Relaxed structures: ZrTiSi2

The crystal structure of ZrTiSi2 was changed from Pmn21 to P21/m, Amm2 or Pmc21. The composition was held, and the atoms and the lattice relaxed within each structure's symmetry.

ZrTiSi2 (Pmn21), relaxed in r2SCAN+rVV10 (VASP):
{"group": "Pmn2_1", "cell": {"a": 3.71, "b": 6.739, "c": 5.166}, "sites": [["Si", "2a", 0, 0.2225, 0.4863], ["Si", "2a", 0, 0.6907, 0.2664], ["Ti", "2a", 0, 0.5747, 0.7522], ["Zr", "2a", 0, 0.0762, 0.0005]]}

ZrTiSi2 (Amm2), relaxed in r2SCAN+rVV10 (VASP):
{"group": "Amm2", "cell": {"a": 3.673, "b": 3.654, "c": 9.669}, "sites": [["Si", "2a", 0, 0, 0.7269], ["Si", "2b", 0.5, 0, 0.567], ["Ti", "2b", 0.5, 0, 0.2894], ["Zr", "2a", 0, 0, 0.9998]]}

ZrTiSi2 (Pmc21), relaxed in r2SCAN+rVV10 (VASP):
{"group": "Pmc2_1", "cell": {"a": 3.711, "b": 5.163, "c": 6.779}, "sites": [["Si", "2a", 0, 0.3955, 0.6314], ["Si", "2b", 0.5, 0.117, 0.7173], ["Ti", "2b", 0.5, 0.3742, 0.3513], ["Zr", "2a", 0, 0.1223, 0]]}
